Relaxed structures from a DFT study of F on N's site in Si2ON2 (Cmc21)

They can include metastable forms and reference structures, such as a clean host or a free molecule. Learned potentials proposed many of the starting structures, and made any amorphous part.

A periodic cell (FN31O16Si32, charge +2), relaxed in DD-RSH-CAM:
80
Lattice="8.8846 -5.5009 0 -8.8846 -5.5009 0 0 -5.5009 -9.712" pbc="T T T"
Si 2.838 -12.851 -9.699
Si -7.334 -10.144 -9.677
Si 1.482 -10.101 -9.681
O -0.015 -15.47 -9.46
O -4.395 -12.755 -9.5
O 4.41 -12.668 -9.472
O -0.076 -9.866 -9.502
N -2.42 -14.451 -8.968
N -1.976 -11.694 -8.952
N 6.872 -11.709 -8.979
N -6.859 -11.637 -8.955
N 2.39 -14.35 -8.891
N 1.998 -11.557 -8.909
N -2.535 -8.952 -8.949
N 2.19 -8.682 -8.775
Si 1.427 -7.142 -7.742
Si -1.589 -11.845 -7.289
Si 1.549 -11.763 -7.257
Si -2.877 -9.105 -7.281
Si 6.069 -9.107 -7.32
Si -5.937 -8.873 -7.311
O -0.027 -6.809 -7.254
Si -1.617 -6.388 -7.334
O 4.477 -9.412 -7.185
Si 2.929 -9.113 -7.198
O -0.004 -12.081 -7.077
O -4.475 -9.381 -7.033
N 6.943 -10.382 -6.559
N -2.456 -13.122 -6.532
N 2.47 -13.006 -6.482
N -2.008 -10.361 -6.522
N 1.977 -10.307 -6.468
N -2.495 -7.611 -6.527
N 2.464 -7.61 -6.491
F -6.819 -10.085 -6.367
Si -1.603 -10.21 -4.858
Si 6.013 -7.458 -4.872
Si -2.857 -7.446 -4.855
Si -1.587 -4.706 -4.891
Si 1.542 -10.138 -4.812
Si 2.849 -7.401 -4.834
Si -5.999 -7.346 -4.809
O 0.014 -4.381 -4.788
O -0.032 -9.915 -4.654
O 4.43 -7.181 -4.687
Si 1.563 -4.599 -4.705
O -4.426 -7.128 -4.632
N -1.984 -11.709 -4.099
N 6.413 -8.96 -4.115
N -6.418 -8.854 -4.055
N -2.489 -8.948 -4.105
N 2.398 -8.861 -4.052
N -1.933 -6.198 -4.113
N 2.012 -6.094 -4.072
N 1.985 -11.616 -4.049
Si -2.894 -3.585 -2.451
Si -2.847 -9.085 -2.437
Si 2.841 -9.028 -2.403
Si -7.325 -6.274 -2.398
Si -1.574 -6.318 -2.438
Si 1.583 -6.258 -2.388
Si 7.302 -6.348 -2.436
Si 2.902 -3.522 -2.395
O 0 -12.104 -2.206
O -4.429 -9.323 -2.194
O 4.41 -9.313 -2.239
O 0.013 -6.503 -2.223
N -1.973 -10.35 -1.682
N -2.422 -7.598 -1.678
N 6.399 -7.6 -1.677
N -6.388 -7.526 -1.658
N -2.029 -4.845 -1.673
N 1.963 -10.283 -1.62
N 2.446 -7.523 -1.634
N 1.982 -4.747 -1.609
Si -2.805 -7.467 -0.018
Si -5.943 -7.336 -0.048
Si -1.646 -4.694 -0.014
Si 7.303 -4.723 -0.024
Si -2.906 -1.955 -0.023

A periodic cell (FN31O16Si32, charge +1, net moment 1 μB), relaxed in DD-RSH-CAM:
80
Lattice="8.8846 -5.5009 0 -8.8846 -5.5009 0 0 -5.5009 -9.712" pbc="T T T"
Si -7.337 -10.243 -9.678
Si 7.3 -10.163 -9.702
Si -2.871 -7.424 -9.693
O -0.01 -15.41 -9.48
O 4.424 -12.718 -9.466
O -4.436 -12.629 -9.517
O 0.017 -9.927 -9.535
N 1.974 -11.695 -8.951
N 2.501 -8.954 -8.966
N 1.897 -6.268 -8.966
N 2.449 -14.463 -8.911
N -2.464 -14.399 -8.943
N -1.976 -11.652 -8.939
N 6.881 -11.652 -8.926
N -2.439 -8.911 -8.932
Si 1.107 -7.133 -7.67
Si -1.579 -11.81 -7.279
Si 1.553 -11.819 -7.294
Si -2.809 -9.056 -7.273
Si 2.871 -9.113 -7.287
Si 5.996 -9.02 -7.287
Si -5.899 -8.928 -7.325
Si -1.64 -6.242 -7.256
O -0.006 -12.113 -7.077
O 4.432 -9.301 -7.074
O -4.409 -9.348 -7.04
O -0.037 -6.254 -6.971
N 2.468 -13.064 -6.507
N -2.477 -13.047 -6.509
N 1.982 -10.358 -6.518
N -1.959 -10.316 -6.507
N 6.805 -10.285 -6.489
N -2.438 -7.562 -6.506
N 2.345 -7.64 -6.548
F -6.763 -10.129 -6.375
Si 1.568 -10.193 -4.855
Si 2.804 -7.453 -4.911
Si 5.975 -7.403 -4.855
Si -1.615 -4.637 -4.86
Si -1.58 -10.181 -4.84
Si -5.995 -7.406 -4.835
Si -2.837 -7.411 -4.842
O -0.001 -4.34 -4.779
O -4.422 -7.165 -4.658
O 4.381 -7.169 -4.725
Si 1.542 -4.645 -4.732
O -0.003 -9.95 -4.642
N -2.035 -11.653 -4.07
N 1.992 -11.674 -4.078
N -6.403 -8.916 -4.082
N -2.432 -8.899 -4.082
N 2.429 -8.922 -4.086
N 6.417 -8.884 -4.073
N 1.952 -6.164 -4.124
N -1.965 -6.136 -4.086
Si -2.839 -9.051 -2.422
Si 2.852 -9.089 -2.428
Si -7.316 -6.326 -2.417
Si -1.576 -6.293 -2.421
Si 1.578 -6.332 -2.431
Si 7.296 -6.309 -2.417
Si 2.901 -3.572 -2.414
Si -2.88 -3.548 -2.415
O -0.009 -12.096 -2.241
O -4.415 -9.33 -2.227
O 4.43 -9.33 -2.229
O 0.004 -6.556 -2.234
N -1.968 -10.311 -1.652
N -6.412 -7.59 -1.676
N -2.45 -7.556 -1.658
N 2.448 -7.593 -1.663
N -1.984 -4.803 -1.658
N 2.008 -4.842 -1.68
N 1.984 -10.346 -1.631
N 6.404 -7.558 -1.641
Si -2.857 -7.404 0.001
Si 2.852 -7.449 -0.01
Si -1.565 -4.668 -0.001
Si 1.585 -4.697 -0.018
Si 2.895 -1.942 -0.025

A periodic cell (FN31O16Si32), relaxed in DD-RSH-CAM:
80
Lattice="8.8846 -5.5009 0 -8.8846 -5.5009 0 0 -5.5009 -9.712" pbc="T T T"
Si -2.825 -12.953 -9.693
Si 7.368 -10.179 -9.711
Si -2.799 -7.409 -9.693
O 0.06 -15.393 -9.575
O 4.499 -12.64 -9.557
O 0.022 -9.94 -9.554
O -4.405 -12.71 -9.517
N 2.546 -14.444 -9.079
N -6.872 -11.68 -9.11
N 2.021 -11.687 -9.01
N 2.492 -8.927 -9.008
N -2.389 -14.432 -8.914
N -1.961 -11.675 -8.939
N 6.983 -11.661 -8.909
N -2.4 -8.91 -8.944
Si -5.958 -9.225 -7.419
Si 1.774 -6.138 -7.416
Si 1.631 -11.86 -7.347
Si -1.534 -11.829 -7.282
Si -2.785 -9.063 -7.287
Si 6.064 -9.068 -7.256
Si 2.902 -9.037 -7.342
Si -1.444 -6.274 -7.248
O 0.048 -12.098 -7.116
O -4.368 -9.345 -7.115
O 4.476 -9.316 -7.109
O 0.171 -6.346 -7.109
N 2.51 -13.17 -6.63
N 2.024 -10.329 -6.593
N 2.53 -7.488 -6.615
N -2.443 -13.066 -6.5
N -1.926 -10.333 -6.519
N -2.317 -7.58 -6.508
N 6.943 -10.315 -6.439
F 0.851 -4.093 -6.046
Si -6.006 -7.49 -4.962
Si -1.523 -10.199 -4.86
Si 1.632 -10.181 -4.93
Si -2.837 -7.476 -4.869
Si 5.972 -7.388 -4.855
Si 2.84 -7.345 -4.932
O -4.427 -7.309 -4.75
O 0.057 -9.952 -4.68
O 4.405 -7.025 -4.677
Si -1.707 -4.676 -4.738
Si 1.251 -4.545 -4.597
N 2.051 -11.685 -4.191
N 2.488 -8.873 -4.185
N 1.856 -6.118 -4.183
N -1.966 -11.678 -4.087
N -6.479 -8.917 -4.098
N -2.388 -8.94 -4.084
N 6.267 -8.897 -4.08
O -0.243 -4.434 -4.052
N -2.093 -6.19 -4.044
Si 2.868 -9.03 -2.513
Si -7.257 -6.326 -2.528
Si 1.541 -6.309 -2.472
Si 2.907 -3.571 -2.466
Si -2.823 -9.093 -2.432
Si -1.602 -6.329 -2.41
Si 7.354 -6.332 -2.436
Si -2.892 -3.545 -2.395
O 0.053 -12.103 -2.302
O -4.409 -9.367 -2.29
O 4.42 -9.287 -2.186
O -0.021 -6.599 -2.217
N 1.979 -10.308 -1.798
N -1.95 -10.349 -1.652
N -6.353 -7.566 -1.739
N 2.477 -7.54 -1.743
N -2.026 -4.837 -1.652
N 1.987 -4.818 -1.717
N -2.436 -7.613 -1.639
N 6.485 -7.578 -1.642
Si 2.925 -7.421 -0.078
Si -7.261 -4.674 -0.133
Si 2.91 -1.946 -0.079
Si -1.561 -4.687 -0.01
Si 1.598 -4.689 -0.043

A periodic cell (FN31O16Si32, charge -1, net moment 1 μB), relaxed in DD-RSH-CAM:
80
Lattice="8.8846 -5.5009 0 -8.8846 -5.5009 0 0 -5.5009 -9.712" pbc="T T T"
Si -1.563 -10.205 -9.702
Si 1.598 -10.157 -9.684
Si 2.847 -7.39 -9.656
Si 2.871 -12.933 -9.648
Si -7.333 -10.155 -9.611
O -4.437 -12.659 -9.521
O 4.462 -12.698 -9.493
O 0.01 -9.935 -9.493
N 6.915 -11.691 -8.956
N -2.465 -14.446 -8.948
N -1.964 -11.699 -8.936
N 2.028 -11.632 -8.907
N -2.46 -8.954 -8.936
N 2.457 -8.894 -8.912
N 2.419 -14.382 -8.833
N -6.912 -11.653 -8.847
F 0.615 -4.734 -7.507
Si -1.549 -11.836 -7.276
Si -2.902 -9.102 -7.276
Si 6.03 -9.103 -7.284
Si -1.615 -6.397 -7.284
Si 1.611 -11.751 -7.249
Si 2.861 -9.003 -7.248
Si 1.368 -6.26 -7.178
O 0.033 -12.051 -7.073
O -4.467 -9.397 -7.068
O 4.445 -9.302 -7.076
Si -6.048 -9.024 -7.128
O -0.115 -6.942 -7.047
N -2.395 -13.122 -6.518
N 2.531 -12.955 -6.469
N 6.885 -10.389 -6.526
N -1.993 -10.35 -6.513
N 1.974 -10.261 -6.477
N -2.579 -7.596 -6.517
N 2.462 -7.523 -6.486
Si 1.726 -4.714 -5.06
Si -1.588 -10.193 -4.853
Si 6.08 -7.485 -4.859
Si -1.478 -4.722 -4.896
Si 1.569 -10.136 -4.815
Si -6.02 -7.381 -4.79
Si -2.885 -7.431 -4.841
Si 2.901 -7.426 -4.842
O 0.107 -4.475 -4.815
O 4.502 -7.282 -4.666
O -0.019 -9.906 -4.635
O -4.438 -7.12 -4.553
N -1.969 -11.696 -4.093
N 6.539 -8.962 -4.089
N -6.447 -8.886 -4.083
N -2.489 -8.942 -4.092
N -1.926 -6.2 -4.102
N 2.15 -6.113 -4.058
N 1.989 -11.615 -4.03
N 2.436 -8.887 -4.03
Si -2.899 -9.068 -2.43
Si 2.892 -9.049 -2.378
Si -7.298 -6.257 -2.365
Si -1.525 -6.343 -2.437
Si 1.649 -6.282 -2.43
Si 7.3 -6.321 -2.425
Si -2.814 -3.596 -2.442
Si 2.823 -3.525 -2.423
O 4.484 -9.313 -2.272
O 0.061 -6.569 -2.273
O -0.002 -11.99 -2.206
O -4.476 -9.254 -2.217
N -2.091 -10.366 -1.67
N -2.419 -7.594 -1.658
N 6.468 -7.614 -1.656
N -1.958 -4.86 -1.655
N 2.066 -10.311 -1.567
N 2.489 -7.553 -1.609
N -6.466 -7.55 -1.61
N 1.993 -4.799 -1.629
O -0.031 -9.882 -0.063
Si -2.862 -7.445 0
Si 7.29 -4.695 -0.033
Si -2.85 -1.957 0

A periodic cell (FN31O16Si32, charge -2), relaxed in DD-RSH-CAM:
80
Lattice="8.8846 -5.5009 0 -8.8846 -5.5009 0 0 -5.5009 -9.712" pbc="T T T"
Si -1.558 -10.202 -9.708
Si 1.61 -10.154 -9.683
Si 2.869 -12.931 -9.634
Si 2.83 -7.376 -9.621
O -4.44 -12.658 -9.525
O 4.467 -12.683 -9.503
O 0.015 -9.935 -9.498
Si -7.434 -10.142 -9.429
N -2.469 -14.442 -8.961
N 6.911 -11.682 -8.976
N -1.964 -11.698 -8.943
N 2.034 -11.62 -8.895
N -2.452 -8.947 -8.946
N 2.467 -8.904 -8.893
N 2.432 -14.351 -8.804
N -6.907 -11.666 -8.76
F -8.322 -10.058 -7.781
Si -1.546 -11.838 -7.283
Si -2.899 -9.092 -7.283
Si 6.043 -9.116 -7.297
Si -1.595 -6.392 -7.308
Si 1.62 -11.752 -7.236
Si 2.882 -9.056 -7.235
O 0.034 -12.057 -7.076
O -4.454 -9.372 -7.072
O 4.467 -9.361 -7.086
Si -6.056 -8.99 -7.078
O -0.112 -6.948 -7.107
Si 1.419 -6.339 -7.046
N -2.403 -13.125 -6.527
N 6.9 -10.392 -6.54
N -1.985 -10.348 -6.523
N -2.563 -7.587 -6.526
N 2.574 -12.895 -6.446
N 1.966 -10.271 -6.45
N 2.499 -7.617 -6.44
Si 1.716 -4.792 -5.258
Si -1.588 -10.193 -4.859
Si 6.087 -7.502 -4.862
Si -2.885 -7.423 -4.853
Si -1.452 -4.724 -4.913
O 0.118 -4.448 -4.865
Si 1.574 -10.147 -4.781
Si 2.91 -7.462 -4.798
Si -6.026 -7.385 -4.757
O -0.021 -9.907 -4.631
O 4.516 -7.32 -4.638
O -4.429 -7.105 -4.536
N -1.967 -11.702 -4.108
N 6.548 -8.977 -4.095
N -6.46 -8.891 -4.092
N -2.496 -8.941 -4.105
N -1.906 -6.202 -4.114
N 2.176 -6.116 -4.07
N 1.994 -11.61 -3.981
N 2.43 -8.908 -3.976
Si -2.926 -9.06 -2.446
Si -1.509 -6.344 -2.448
Si 1.673 -6.274 -2.448
Si 7.289 -6.319 -2.435
Si -2.821 -3.606 -2.449
Si 2.79 -3.507 -2.442
O 4.483 -9.321 -2.254
Si 2.871 -9.077 -2.311
O 0.075 -6.561 -2.289
Si -7.302 -6.229 -2.305
O -0.018 -11.965 -2.205
O -4.498 -9.207 -2.22
N -2.157 -10.38 -1.691
N -2.414 -7.593 -1.669
N 6.468 -7.622 -1.669
N -1.953 -4.864 -1.66
N -6.503 -7.554 -1.571
N 2.492 -7.547 -1.595
N 2 -4.797 -1.626
N 2.069 -10.319 -1.464
O -0.073 -9.864 -0.234
Si 7.27 -4.689 -0.07
Si -2.868 -7.442 -0.01
Si -2.851 -1.952 -0.013

A periodic cell (FN31O16Si32, charge -3, net moment 1 μB), relaxed in DD-RSH-CAM:
80
Lattice="8.8846 -5.5009 0 -8.8846 -5.5009 0 0 -5.5009 -9.712" pbc="T T T"
Si -2.881 -12.939 -9.703
Si -1.553 -10.195 -9.699
Si 1.621 -10.178 -9.671
Si -2.839 -7.433 -9.709
Si 2.877 -12.957 -9.642
Si 2.808 -7.39 -9.638
O -4.453 -12.67 -9.514
O 4.476 -12.673 -9.519
Si -7.406 -10.154 -9.508
O 0.022 -9.958 -9.493
N 6.918 -11.657 -8.958
N -2.456 -14.433 -8.943
N 2.462 -14.391 -8.86
N -6.983 -11.7 -8.872
N -1.977 -11.686 -8.933
N 2.039 -11.648 -8.898
N -2.417 -8.923 -8.938
N 2.478 -8.922 -8.898
F -8.324 -10.056 -7.797
Si -1.536 -11.832 -7.275
Si -2.855 -9.064 -7.271
Si 6.05 -9.109 -7.277
Si -1.538 -6.369 -7.291
Si 1.645 -11.805 -7.234
Si 2.877 -9.04 -7.231
O 0.04 -12.066 -7.088
O 4.473 -9.355 -7.077
O -4.392 -9.304 -7.06
Si -6.06 -9.191 -7.093
O -0.058 -6.905 -7.141
Si 1.473 -6.19 -7.072
N -2.408 -13.11 -6.514
N 2.559 -12.985 -6.479
N 6.925 -10.372 -6.507
N -1.949 -10.336 -6.516
N 1.986 -10.296 -6.465
N -2.496 -7.569 -6.506
N 2.496 -7.592 -6.462
Si 1.6 -4.758 -5.196
Si -1.566 -10.189 -4.852
Si 6.055 -7.476 -4.854
Si -2.892 -7.433 -4.85
Si 1.599 -10.162 -4.8
Si -6.04 -7.439 -4.8
Si 2.885 -7.429 -4.822
Si -1.51 -4.718 -4.85
O 0.002 -9.912 -4.622
O 4.493 -7.247 -4.639
O -4.441 -7.145 -4.569
O 0.026 -4.445 -4.593
N -1.962 -11.696 -4.102
N 6.46 -8.962 -4.085
N -6.471 -8.893 -4.051
N -2.479 -8.942 -4.091
N -1.97 -6.202 -4.078
N 2.001 -11.636 -4.016
N 2.456 -8.91 -4.009
N 2.139 -6.12 -4.049
Si -2.919 -9.062 -2.435
Si -1.529 -6.338 -2.429
Si 1.654 -6.276 -2.44
Si 7.3 -6.316 -2.431
Si -2.842 -3.588 -2.428
Si 2.8 -3.519 -2.431
Si 2.861 -9.067 -2.338
O 0.052 -6.564 -2.258
Si -7.288 -6.254 -2.342
O -0.009 -11.982 -2.219
O 4.469 -9.304 -2.215
O -4.487 -9.233 -2.205
N -2.143 -10.378 -1.682
N 6.475 -7.609 -1.656
N -6.484 -7.563 -1.589
N -2.425 -7.592 -1.65
N 2.481 -7.551 -1.607
N -1.968 -4.852 -1.647
N 2.002 -4.806 -1.613
N 2.056 -10.323 -1.532
O -0.063 -9.833 -0.256
Si 7.287 -4.675 -0.06

A periodic cell (FN31O16Si32, charge -4), relaxed in DD-RSH-CAM:
80
Lattice="8.8846 -5.5009 0 -8.8846 -5.5009 0 0 -5.5009 -9.712" pbc="T T T"
O -0.053 -15.45 -9.666
Si -1.565 -10.167 -9.705
Si 1.628 -10.233 -9.684
Si 2.804 -13.059 -9.645
Si -7.352 -10.291 -9.629
Si 2.791 -7.464 -9.64
O 4.384 -12.743 -9.55
O -4.48 -12.634 -9.547
O 0.024 -9.963 -9.547
N -2.443 -14.385 -8.979
N 6.723 -11.614 -9.034
N -2.489 -8.92 -8.961
N -2.007 -11.659 -8.947
N 1.95 -11.747 -8.909
N -6.409 -9.055 -8.913
N 2.573 -9.024 -8.944
N 1.759 -6.317 -8.914
Si 0.748 -7.106 -7.419
Si -1.484 -6.345 -7.417
F 0.775 -14.621 -7.261
Si -1.614 -11.801 -7.278
Si -3.016 -9.052 -7.286
Si 6.059 -9.132 -7.304
Si 1.581 -11.817 -7.225
O 4.538 -9.602 -7.207
Si 2.972 -9.088 -7.237
O -0.032 -11.962 -7.05
O -4.568 -9.316 -7.074
Si -6.37 -9.163 -7.09
N -2.515 -7.553 -6.564
N -2.475 -13.101 -6.53
N 2.482 -13.02 -6.46
N -2.071 -10.319 -6.525
N 2.04 -10.344 -6.479
N 6.991 -10.338 -6.544
N 2.952 -7.657 -6.457
O 0.855 -6.058 -6.153
Si 1.613 -4.926 -5.199
Si -1.57 -10.167 -4.893
Si -2.862 -7.392 -4.906
Si -1.411 -4.703 -4.909
Si 1.611 -10.188 -4.837
Si -6.008 -7.469 -4.807
Si 3.018 -7.493 -4.842
Si 6.09 -7.482 -4.843
O 0.009 -9.924 -4.685
O -4.417 -7.11 -4.603
O 0.124 -4.386 -4.583
O 4.579 -7.279 -4.386
N -1.923 -11.679 -4.126
N 6.546 -8.964 -4.101
N -6.384 -8.939 -4.075
N -2.451 -8.902 -4.122
N -1.919 -6.177 -4.12
N 2.224 -6.18 -4.057
N 1.989 -11.681 -4.043
N 2.47 -8.959 -4.026
Si -2.875 -9.032 -2.468
Si -1.512 -6.31 -2.462
Si 1.678 -6.326 -2.469
Si 7.308 -6.308 -2.452
Si -2.834 -3.588 -2.466
Si 2.849 -3.582 -2.452
Si 2.867 -9.116 -2.38
Si -7.294 -6.346 -2.388
O 0.066 -6.57 -2.292
O -0.01 -12.064 -2.214
O 4.475 -9.369 -2.244
O -4.431 -9.279 -2.203
N -2.016 -10.312 -1.729
N -2.431 -7.55 -1.68
N 6.42 -7.583 -1.699
N -1.948 -4.831 -1.667
N 2.023 -10.386 -1.599
N -6.467 -7.626 -1.616
N 2.434 -7.636 -1.615
N 2.043 -4.871 -1.628
Si 7.258 -4.672 -0.059
Si -2.901 -7.408 -0.017
Si -2.928 -1.937 -0.039
